Relaxed structures: Nb2Ru

Hydrostatic pressure was applied to Nb2Ru. The atoms and the lattice relaxed at each pressure.

Nb2Ru (P-3m1), relaxed in LDA (VASP):
{"group": "P-3m1", "cell": {"a": 4.487, "c": 5.473}, "sites": [["Nb", "1a", 0, 0, 0], ["Nb", "1b", 0, 0, 0.5], ["Nb", "2d", "1/3", "2/3", 0.1682], ["Ru", "2d", "1/3", "2/3", 0.664]]}

Nb2Ru (P-3m1), relaxed in MS0 (VASP):
{"group": "P-3m1", "cell": {"a": 4.511, "c": 5.52}, "sites": [["Nb", "1a", 0, 0, 0], ["Nb", "1b", 0, 0, 0.5], ["Nb", "2d", "1/3", "2/3", 0.1675], ["Ru", "2d", "1/3", "2/3", 0.6623]]}

Nb2Ru (P-3m1), relaxed in r2SCAN+D3(BJ) (our DFT code):
{"group": "P-3m1", "cell": {"a": 4.505, "c": 5.504}, "sites": [["Nb", "1a", 0, 0, 0], ["Nb", "1b", 0, 0, 0.5], ["Nb", "2d", "1/3", "2/3", 0.1674], ["Ru", "2d", "1/3", "2/3", 0.6633]]}

Nb2Ru (P-3m1), relaxed in HISS (our DFT code):
{"group": "P-3m1", "cell": {"a": 4.503, "c": 5.487}, "sites": [["Nb", "1a", 0, 0, 0], ["Nb", "1b", 0, 0, 0.5], ["Nb", "2d", "1/3", "2/3", 0.1667], ["Ru", "2d", "1/3", "2/3", 0.6607]]}

Nb2Ru (P-3m1), relaxed in optB88-vdW (SIESTA):
{"group": "P-3m1", "cell": {"a": 4.548, "c": 5.553}, "sites": [["Nb", "1a", 0, 0, 0], ["Nb", "1b", 0, 0, 0.5], ["Nb", "2d", "1/3", "2/3", 0.1673], ["Ru", "2d", "1/3", "2/3", 0.6642]]}

Nb2Ru (P-3m1), at 2 GPa, relaxed in r2SCAN (our DFT code):
{"group": "P-3m1", "cell": {"a": 4.514, "c": 5.515}, "sites": [["Nb", "1a", 0, 0, 0], ["Nb", "1b", 0, 0, 0.5], ["Nb", "2d", "1/3", "2/3", 0.1677], ["Ru", "2d", "1/3", "2/3", 0.6632]]}

Nb2Ru (P-3m1), at 2 GPa, relaxed in PBEsol (our DFT code):
{"group": "P-3m1", "cell": {"a": 4.484, "c": 5.469}, "sites": [["Nb", "1a", 0, 0, 0], ["Nb", "1b", 0, 0, 0.5], ["Nb", "2d", "1/3", "2/3", 0.1676], ["Ru", "2d", "1/3", "2/3", 0.664]]}

Nb2Ru (P-3m1), at 2 GPa, relaxed in LDA (VASP):
{"group": "P-3m1", "cell": {"a": 4.475, "c": 5.459}, "sites": [["Nb", "1a", 0, 0, 0], ["Nb", "1b", 0, 0, 0.5], ["Nb", "2d", "1/3", "2/3", 0.1681], ["Ru", "2d", "1/3", "2/3", 0.664]]}

Nb2Ru (P-3m1), at 2 GPa, relaxed in MS0 (VASP):
{"group": "P-3m1", "cell": {"a": 4.498, "c": 5.504}, "sites": [["Nb", "1a", 0, 0, 0], ["Nb", "1b", 0, 0, 0.5], ["Nb", "2d", "1/3", "2/3", 0.1674], ["Ru", "2d", "1/3", "2/3", 0.6624]]}

Nb2Ru (P-3m1), at 2 GPa, relaxed in r2SCAN+D3(BJ) (our DFT code):
{"group": "P-3m1", "cell": {"a": 4.493, "c": 5.488}, "sites": [["Nb", "1a", 0, 0, 0], ["Nb", "1b", 0, 0, 0.5], ["Nb", "2d", "1/3", "2/3", 0.1673], ["Ru", "2d", "1/3", "2/3", 0.6633]]}

Nb2Ru (P-3m1), at 2 GPa, relaxed in HSE06 (our DFT code):
{"group": "P-3m1", "cell": {"a": 4.496, "c": 5.477}, "sites": [["Nb", "1a", 0, 0, 0], ["Nb", "1b", 0, 0, 0.5], ["Nb", "2d", "1/3", "2/3", 0.1666], ["Ru", "2d", "1/3", "2/3", 0.6622]]}

Nb2Ru (P-3m1), at 2 GPa, relaxed in HISS (our DFT code):
{"group": "P-3m1", "cell": {"a": 4.491, "c": 5.473}, "sites": [["Nb", "1a", 0, 0, 0], ["Nb", "1b", 0, 0, 0.5], ["Nb", "2d", "1/3", "2/3", 0.1666], ["Ru", "2d", "1/3", "2/3", 0.6608]]}

Nb2Ru (P-3m1), at 4 GPa, relaxed in r2SCAN (our DFT code):
{"group": "P-3m1", "cell": {"a": 4.502, "c": 5.499}, "sites": [["Nb", "1a", 0, 0, 0], ["Nb", "1b", 0, 0, 0.5], ["Nb", "2d", "1/3", "2/3", 0.1676], ["Ru", "2d", "1/3", "2/3", 0.6632]]}

Nb2Ru (P-3m1), at 4 GPa, relaxed in PBEsol (our DFT code):
{"group": "P-3m1", "cell": {"a": 4.472, "c": 5.454}, "sites": [["Nb", "1a", 0, 0, 0], ["Nb", "1b", 0, 0, 0.5], ["Nb", "2d", "1/3", "2/3", 0.1675], ["Ru", "2d", "1/3", "2/3", 0.664]]}

Nb2Ru (P-3m1), at 4 GPa, relaxed in LDA (VASP):
{"group": "P-3m1", "cell": {"a": 4.463, "c": 5.445}, "sites": [["Nb", "1a", 0, 0, 0], ["Nb", "1b", 0, 0, 0.5], ["Nb", "2d", "1/3", "2/3", 0.168], ["Ru", "2d", "1/3", "2/3", 0.664]]}

Nb2Ru (P-3m1), at 4 GPa, relaxed in MS0 (VASP):
{"group": "P-3m1", "cell": {"a": 4.487, "c": 5.488}, "sites": [["Nb", "1a", 0, 0, 0], ["Nb", "1b", 0, 0, 0.5], ["Nb", "2d", "1/3", "2/3", 0.1674], ["Ru", "2d", "1/3", "2/3", 0.6624]]}

Nb2Ru (P-3m1), at 4 GPa, relaxed in r2SCAN+D3(BJ) (our DFT code):
{"group": "P-3m1", "cell": {"a": 4.481, "c": 5.473}, "sites": [["Nb", "1a", 0, 0, 0], ["Nb", "1b", 0, 0, 0.5], ["Nb", "2d", "1/3", "2/3", 0.1672], ["Ru", "2d", "1/3", "2/3", 0.6633]]}

Nb2Ru (P-3m1), at 4 GPa, relaxed in HSE06 (our DFT code):
{"group": "P-3m1", "cell": {"a": 4.484, "c": 5.463}, "sites": [["Nb", "1a", 0, 0, 0], ["Nb", "1b", 0, 0, 0.5], ["Nb", "2d", "1/3", "2/3", 0.1665], ["Ru", "2d", "1/3", "2/3", 0.6622]]}

Nb2Ru (P-3m1), at 4 GPa, relaxed in HISS (our DFT code):
{"group": "P-3m1", "cell": {"a": 4.48, "c": 5.459}, "sites": [["Nb", "1a", 0, 0, 0], ["Nb", "1b", 0, 0, 0.5], ["Nb", "2d", "1/3", "2/3", 0.1665], ["Ru", "2d", "1/3", "2/3", 0.6608]]}

Nb2Ru (P-3m1), at 6 GPa, relaxed in r2SCAN (our DFT code):
{"group": "P-3m1", "cell": {"a": 4.49, "c": 5.484}, "sites": [["Nb", "1a", 0, 0, 0], ["Nb", "1b", 0, 0, 0.5], ["Nb", "2d", "1/3", "2/3", 0.1675], ["Ru", "2d", "1/3", "2/3", 0.6632]]}

Nb2Ru (P-3m1), at 6 GPa, relaxed in PBEsol (our DFT code):
{"group": "P-3m1", "cell": {"a": 4.46, "c": 5.44}, "sites": [["Nb", "1a", 0, 0, 0], ["Nb", "1b", 0, 0, 0.5], ["Nb", "2d", "1/3", "2/3", 0.1674], ["Ru", "2d", "1/3", "2/3", 0.664]]}

Nb2Ru (P-3m1), at 6 GPa, relaxed in LDA (VASP):
{"group": "P-3m1", "cell": {"a": 4.452, "c": 5.432}, "sites": [["Nb", "1a", 0, 0, 0], ["Nb", "1b", 0, 0, 0.5], ["Nb", "2d", "1/3", "2/3", 0.168], ["Ru", "2d", "1/3", "2/3", 0.664]]}

Nb2Ru (P-3m1), at 6 GPa, relaxed in MS0 (VASP):
{"group": "P-3m1", "cell": {"a": 4.475, "c": 5.473}, "sites": [["Nb", "1a", 0, 0, 0], ["Nb", "1b", 0, 0, 0.5], ["Nb", "2d", "1/3", "2/3", 0.1673], ["Ru", "2d", "1/3", "2/3", 0.6625]]}

Nb2Ru (P-3m1), at 6 GPa, relaxed in r2SCAN+D3(BJ) (our DFT code):
{"group": "P-3m1", "cell": {"a": 4.47, "c": 5.458}, "sites": [["Nb", "1a", 0, 0, 0], ["Nb", "1b", 0, 0, 0.5], ["Nb", "2d", "1/3", "2/3", 0.1672], ["Ru", "2d", "1/3", "2/3", 0.6633]]}

Nb2Ru (P-3m1), at 6 GPa, relaxed in HSE06 (our DFT code):
{"group": "P-3m1", "cell": {"a": 4.473, "c": 5.449}, "sites": [["Nb", "1a", 0, 0, 0], ["Nb", "1b", 0, 0, 0.5], ["Nb", "2d", "1/3", "2/3", 0.1664], ["Ru", "2d", "1/3", "2/3", 0.6623]]}

Nb2Ru (P-3m1), at 6 GPa, relaxed in HISS (our DFT code):
{"group": "P-3m1", "cell": {"a": 4.469, "c": 5.445}, "sites": [["Nb", "1a", 0, 0, 0], ["Nb", "1b", 0, 0, 0.5], ["Nb", "2d", "1/3", "2/3", 0.1664], ["Ru", "2d", "1/3", "2/3", 0.6609]]}

Nb2Ru (P-3m1), at 8 GPa, relaxed in r2SCAN (our DFT code):
{"group": "P-3m1", "cell": {"a": 4.478, "c": 5.469}, "sites": [["Nb", "1a", 0, 0, 0], ["Nb", "1b", 0, 0, 0.5], ["Nb", "2d", "1/3", "2/3", 0.1674], ["Ru", "2d", "1/3", "2/3", 0.6632]]}

Nb2Ru (P-3m1), at 8 GPa, relaxed in PBEsol (our DFT code):
{"group": "P-3m1", "cell": {"a": 4.448, "c": 5.427}, "sites": [["Nb", "1a", 0, 0, 0], ["Nb", "1b", 0, 0, 0.5], ["Nb", "2d", "1/3", "2/3", 0.1673], ["Ru", "2d", "1/3", "2/3", 0.6639]]}

Nb2Ru (P-3m1), at 8 GPa, relaxed in LDA (VASP):
{"group": "P-3m1", "cell": {"a": 4.442, "c": 5.419}, "sites": [["Nb", "1a", 0, 0, 0], ["Nb", "1b", 0, 0, 0.5], ["Nb", "2d", "1/3", "2/3", 0.1679], ["Ru", "2d", "1/3", "2/3", 0.664]]}

Nb2Ru (P-3m1), at 8 GPa, relaxed in MS0 (VASP):
{"group": "P-3m1", "cell": {"a": 4.464, "c": 5.459}, "sites": [["Nb", "1a", 0, 0, 0], ["Nb", "1b", 0, 0, 0.5], ["Nb", "2d", "1/3", "2/3", 0.1672], ["Ru", "2d", "1/3", "2/3", 0.6625]]}

Nb2Ru (P-3m1), at 8 GPa, relaxed in r2SCAN+D3(BJ) (our DFT code):
{"group": "P-3m1", "cell": {"a": 4.458, "c": 5.444}, "sites": [["Nb", "1a", 0, 0, 0], ["Nb", "1b", 0, 0, 0.5], ["Nb", "2d", "1/3", "2/3", 0.1671], ["Ru", "2d", "1/3", "2/3", 0.6633]]}

Nb2Ru (P-3m1), at 8 GPa, relaxed in HSE06 (our DFT code):
{"group": "P-3m1", "cell": {"a": 4.462, "c": 5.436}, "sites": [["Nb", "1a", 0, 0, 0], ["Nb", "1b", 0, 0, 0.5], ["Nb", "2d", "1/3", "2/3", 0.1663], ["Ru", "2d", "1/3", "2/3", 0.6623]]}

Nb2Ru (P-3m1), at 8 GPa, relaxed in HISS (our DFT code):
{"group": "P-3m1", "cell": {"a": 4.458, "c": 5.432}, "sites": [["Nb", "1a", 0, 0, 0], ["Nb", "1b", 0, 0, 0.5], ["Nb", "2d", "1/3", "2/3", 0.1663], ["Ru", "2d", "1/3", "2/3", 0.6609]]}

Nb2Ru (P-3m1), at 8 GPa, relaxed in optB88-vdW (SIESTA):
{"group": "P-3m1", "cell": {"a": 4.497, "c": 5.493}, "sites": [["Nb", "1a", 0, 0, 0], ["Nb", "1b", 0, 0, 0.5], ["Nb", "2d", "1/3", "2/3", 0.167], ["Ru", "2d", "1/3", "2/3", 0.664]]}
